Relaxed structures: RuCuAl4

In RuCuAl4, one Al atom in 16 (4-fold site) was replaced by Si, Ge or Cd. All runs used one cell of 24 atoms, in which the atoms and the lattice relaxed.

Si substituting for Al (4-fold site) in RuCuAl4 (R-3m), 1 in 16, relaxed in PBEsol (VASP):
{"group": "R3m", "cell": {"a": 8.135, "c": 20.176}, "sites": [["Al", "3a", 0, 0, 0.3777], ["Al", "3a", 0, 0, 0.6289], ["Al", "3a", 0, 0, 0.8757], ["Al", "9b", 0.0014, 0.5007, 0.8745], ["Al", "9b", 0.0051, 0.5026, 0.3728], ["Al", "9b", 0.0064, 0.5032, 0.6247], ["Al", "9b", 0.1673, 0.3347, 0.4586], ["Cu", "3a", 0, 0, 0.5017], ["Cu", "9b", 0.1699, 0.3398, 0.8317], ["Ru", "3a", 0, 0, 0.0048], ["Ru", "9b", 0.0071, 0.5036, 0.9995], ["Si", "3a", 0, 0, 0.1261]]}

Ge substituting for Al (4-fold site) in RuCuAl4 (R-3m), 1 in 16, relaxed in PBEsol (VASP):
{"group": "R3m", "cell": {"a": 8.153, "c": 20.238}, "sites": [["Al", "3a", 0, 0, 0.124], ["Al", "3a", 0, 0, 0.3713], ["Al", "3a", 0, 0, 0.6228], ["Al", "9b", 0.0006, 0.5003, 0.875], ["Al", "9b", 0.001, 0.5005, 0.125], ["Al", "9b", 0.1695, 0.3391, 0.7084], ["Al", "9b", 0.1696, 0.3392, 0.9612], ["Cu", "3a", 0, 0, 0.4988], ["Cu", "9b", 0.0013, 0.5007, 0.501], ["Ge", "3a", 0, 0, 0.8729], ["Ru", "3a", 0, 0, 0.9968], ["Ru", "9b", 0.17, 0.34, 0.3339]]}

Cd substituting for Al (4-fold site) in RuCuAl4 (R-3m), 1 in 16, relaxed in PBEsol (VASP):
{"group": "R3m", "cell": {"a": 8.182, "c": 20.439}, "sites": [["Al", "3a", 0, 0, 0.3723], ["Al", "3a", 0, 0, 0.6241], ["Al", "3a", 0, 0, 0.875], ["Al", "9b", 0.0023, 0.5012, 0.124], ["Al", "9b", 0.1678, 0.3357, 0.707], ["Al", "9b", 0.1686, 0.3371, 0.96], ["Al", "9b", 0.1687, 0.3374, 0.2097], ["Cd", "3a", 0, 0, 0.1272], ["Cu", "3a", 0, 0, 0.4986], ["Cu", "9b", 0.0106, 0.5053, 0.5015], ["Ru", "3a", 0, 0, 0.9953], ["Ru", "9b", 0.1685, 0.337, 0.3336]]}
